Relaxed structures: Cd4Hg3S6Se

In Cd4Hg3S6Se, every Hg atom was replaced by Be, Mg or Pb. Each began in the structure of Cd4Hg3S6Se, and the atoms and the lattice relaxed within its symmetry.

Cd4Hg3S6Se (R3m), relaxed in r2SCAN (VASP):
{"group": "R3m", "cell": {"a": 4.203, "c": 72.016}, "sites": [["Cd", "3a", 0, 0, 0.0014], ["Cd", "3a", 0, 0, 0.4282], ["Cd", "3a", 0, 0, 0.7148], ["Cd", "3a", 0, 0, 0.8557], ["Hg", "3a", 0, 0, 0.1422], ["Hg", "3a", 0, 0, 0.288], ["Hg", "3a", 0, 0, 0.5697], ["S", "3a", 0, 0, 0.0368], ["S", "3a", 0, 0, 0.1779], ["S", "3a", 0, 0, 0.3235], ["S", "3a", 0, 0, 0.4636], ["S", "3a", 0, 0, 0.7503], ["S", "3a", 0, 0, 0.8912], ["Se", "3a", 0, 0, 0.6068]]}

Cd4Hg3S6Se (R3m), relaxed in PBEsol (VASP):
{"group": "R3m", "cell": {"a": 4.168, "c": 71.422}, "sites": [["Cd", "3a", 0, 0, 0.0014], ["Cd", "3a", 0, 0, 0.4283], ["Cd", "3a", 0, 0, 0.7149], ["Cd", "3a", 0, 0, 0.8557], ["Hg", "3a", 0, 0, 0.1421], ["Hg", "3a", 0, 0, 0.288], ["Hg", "3a", 0, 0, 0.5696], ["S", "3a", 0, 0, 0.0369], ["S", "3a", 0, 0, 0.1778], ["S", "3a", 0, 0, 0.3235], ["S", "3a", 0, 0, 0.4637], ["S", "3a", 0, 0, 0.7503], ["S", "3a", 0, 0, 0.8912], ["Se", "3a", 0, 0, 0.6067]]}

Cd4Be3S6Se (R3m), relaxed in r2SCAN (VASP):
{"group": "R3m", "cell": {"a": 3.852, "c": 68.339}, "sites": [["Be", "3a", 0, 0, 0.1469], ["Be", "3a", 0, 0, 0.2818], ["Be", "3a", 0, 0, 0.5724], ["Cd", "3a", 0, 0, 0.4345], ["Cd", "3a", 0, 0, 0.7147], ["Cd", "3a", 0, 0, 0.8601], ["Cd", "3a", 0, 0, 0.995], ["S", "3a", 0, 0, 0.0314], ["S", "3a", 0, 0, 0.177], ["S", "3a", 0, 0, 0.312], ["S", "3a", 0, 0, 0.4713], ["S", "3a", 0, 0, 0.7512], ["S", "3a", 0, 0, 0.8968], ["Se", "3a", 0, 0, 0.6047]]}

Cd4Be3S6Se (R3m), relaxed in PBEsol (VASP):
{"group": "R3m", "cell": {"a": 3.823, "c": 67.751}, "sites": [["Be", "3a", 0, 0, 0.1467], ["Be", "3a", 0, 0, 0.2817], ["Be", "3a", 0, 0, 0.5722], ["Cd", "3a", 0, 0, 0.4346], ["Cd", "3a", 0, 0, 0.7148], ["Cd", "3a", 0, 0, 0.8601], ["Cd", "3a", 0, 0, 0.9951], ["S", "3a", 0, 0, 0.0315], ["S", "3a", 0, 0, 0.177], ["S", "3a", 0, 0, 0.312], ["S", "3a", 0, 0, 0.4714], ["S", "3a", 0, 0, 0.7513], ["S", "3a", 0, 0, 0.8969], ["Se", "3a", 0, 0, 0.6047]]}

Cd4Mg3S6Se (R3m), relaxed in r2SCAN (VASP):
{"group": "R3m", "cell": {"a": 4.119, "c": 70.623}, "sites": [["Cd", "3a", 0, 0, 0.4301], ["Cd", "3a", 0, 0, 0.7148], ["Cd", "3a", 0, 0, 0.857], ["Cd", "3a", 0, 0, 0.9996], ["Mg", "3a", 0, 0, 0.143], ["Mg", "3a", 0, 0, 0.2858], ["Mg", "3a", 0, 0, 0.5699], ["S", "3a", 0, 0, 0.0356], ["S", "3a", 0, 0, 0.1776], ["S", "3a", 0, 0, 0.3203], ["S", "3a", 0, 0, 0.4662], ["S", "3a", 0, 0, 0.7508], ["S", "3a", 0, 0, 0.893], ["Se", "3a", 0, 0, 0.6063]]}

Cd4Mg3S6Se (R3m), relaxed in PBEsol (VASP):
{"group": "R3m", "cell": {"a": 4.1, "c": 70.159}, "sites": [["Cd", "3a", 0, 0, 0.4299], ["Cd", "3a", 0, 0, 0.7148], ["Cd", "3a", 0, 0, 0.8567], ["Cd", "3a", 0, 0, 0.9999], ["Mg", "3a", 0, 0, 0.1428], ["Mg", "3a", 0, 0, 0.2861], ["Mg", "3a", 0, 0, 0.5697], ["S", "3a", 0, 0, 0.0359], ["S", "3a", 0, 0, 0.1776], ["S", "3a", 0, 0, 0.3209], ["S", "3a", 0, 0, 0.4659], ["S", "3a", 0, 0, 0.7508], ["S", "3a", 0, 0, 0.8927], ["Se", "3a", 0, 0, 0.6063]]}

Cd4Pb3S6Se (R3m), unstable to distortion according to a learned potential, relaxed in PBEsol (VASP):
{"group": "R3m", "cell": {"a": 4.172, "c": 80.114}, "sites": [["Cd", "3a", 0, 0, 0.0078], ["Cd", "3a", 0, 0, 0.4238], ["Cd", "3a", 0, 0, 0.7158], ["Cd", "3a", 0, 0, 0.8537], ["Pb", "3a", 0, 0, 0.1394], ["Pb", "3a", 0, 0, 0.2937], ["Pb", "3a", 0, 0, 0.5693], ["S", "3a", 0, 0, 0.04], ["S", "3a", 0, 0, 0.1774], ["S", "3a", 0, 0, 0.3314], ["S", "3a", 0, 0, 0.4561], ["S", "3a", 0, 0, 0.7481], ["S", "3a", 0, 0, 0.8859], ["Se", "3a", 0, 0, 0.6077]]}

Cd4Pb3S6Se (R3m), held on the lattice of Cd4Hg3S6Se, relaxed in r2SCAN (VASP):
{"group": "R3m", "cell": {"a": 4.203, "c": 72.016}, "sites": [["Cd", "3a", 0, 0, 0.007], ["Cd", "3a", 0, 0, 0.4218], ["Cd", "3a", 0, 0, 0.7145], ["Cd", "3a", 0, 0, 0.8513], ["Pb", "3a", 0, 0, 0.1391], ["Pb", "3a", 0, 0, 0.2945], ["Pb", "3a", 0, 0, 0.5685], ["S", "3a", 0, 0, 0.0416], ["S", "3a", 0, 0, 0.1785], ["S", "3a", 0, 0, 0.3338], ["S", "3a", 0, 0, 0.4564], ["S", "3a", 0, 0, 0.7492], ["S", "3a", 0, 0, 0.8858], ["Se", "3a", 0, 0, 0.6081]]}

Cd4Pb3S6Se (R3m), held on the lattice of Cd4Hg3S6Se, relaxed in PBEsol (VASP):
{"group": "R3m", "cell": {"a": 4.168, "c": 71.422}, "sites": [["Cd", "3a", 0, 0, 0.1487], ["Cd", "3a", 0, 0, 0.2856], ["Cd", "3a", 0, 0, 0.5782], ["Cd", "3a", 0, 0, 0.9931], ["Pb", "3a", 0, 0, 0.4314], ["Pb", "3a", 0, 0, 0.7054], ["Pb", "3a", 0, 0, 0.8608], ["S", "3a", 0, 0, 0.1143], ["S", "3a", 0, 0, 0.2508], ["S", "3a", 0, 0, 0.5436], ["S", "3a", 0, 0, 0.6662], ["S", "3a", 0, 0, 0.8214], ["S", "3a", 0, 0, 0.9585], ["Se", "3a", 0, 0, 0.392]]}
